Al2Cl2IBr3 (P1)

Al2Cl2IBr3 was built from InClBr2 (P1) by replacing In by Al, then replacing 25% of the Br by I in an ordered pattern.

We optimised the atoms and lattice with plane-wave r2SCAN+D3(BJ) in our DFT code. For comparison we relaxed it with the hybrid HSE06+D3(BJ) (our DFT code) and rVV10 (our DFT code).

Computing times, on virtual CPUs of a shared Intel Xeon server
Method | k-points | One run
r2SCAN+D3(BJ) (our DFT code) | 5×5×5 | 3.8 min on 2 CPUs
rVV10 (our DFT code) | 5×5×5 | 3.2 min on 1 CPU
r2SCAN+D4 (VASP) | 5×5×5 | not given
HSE06+D3(BJ) (our DFT code) | 3×3×3 | 3.8 min on 1 CPU
One run is the wall time to compute the 8-atom cell from scratch, at fixed geometry with those k-points, plus any analysis of its bands, orbitals and charges, which differs between methods. Semilocal runs correct the energies, forces and stresses of HSE06+D3(BJ) (our DFT code) for a coarse k-mesh, and a single run's time leaves them out.

Spin-orbit coupling is left out of the properties listed below, though the crystal holds I. The formation energy's elemental references include the Br2 molecule and the I2 molecule. HSE06+D3(BJ) (our DFT code): In tests on layered crystals, this functional made a layer's own lattice about 1% too small, and put the layers about 3% too close. The HSE06+D3(BJ) k-mesh is coarse, which can put its gap about 0.05 eV off.

{"space_group": "P1 (No. 1)", "abc_angstrom": [6.188, 6.372, 6.674], "angles": [100.1, 96.81, 118.85], "sites": [["Cl", "1a", 0.7259, 0.7593, 0.1939], ["Cl", "1a", 0.9807, 0.6445, 0.794], ["I", "1a", 0.0768, 0.4166, 0.2512], ["Br", "1a", 0.2459, 0.2637, 0.7765], ["Br", "1a", 0.3814, 0.0537, 0.2261], ["Br", "1a", 0.5992, 0.8979, 0.7632], ["Al", "1a", 0.9967, 0.9915, 0.9976], ["Al", "1a", 0.339, 0.6734, 0.9964]]}

At 0 K, r2SCAN+D3(BJ) finds no imaginary vibration at the zone centre. Its r2SCAN+D3(BJ) energy of mixing from AlClBr2 and AlClI2 in the P1 structure is +6 meV/atom.

Property | r2SCAN+D3(BJ) | HSE06+D3(BJ) | rVV10
Band gap (eV) | 3.76 | 4.28 | 2.85
Formation energy (eV/atom) | −1.483 | −1.466 | −1.404
Volume per atom (Å³) | 27.57 | 26.42 | 27.79
Bulk modulus (GPa) | n/a | 21 | 20

In r2SCAN+D3(BJ) the gap is indirect; the valence edge is mainly I p and Br p.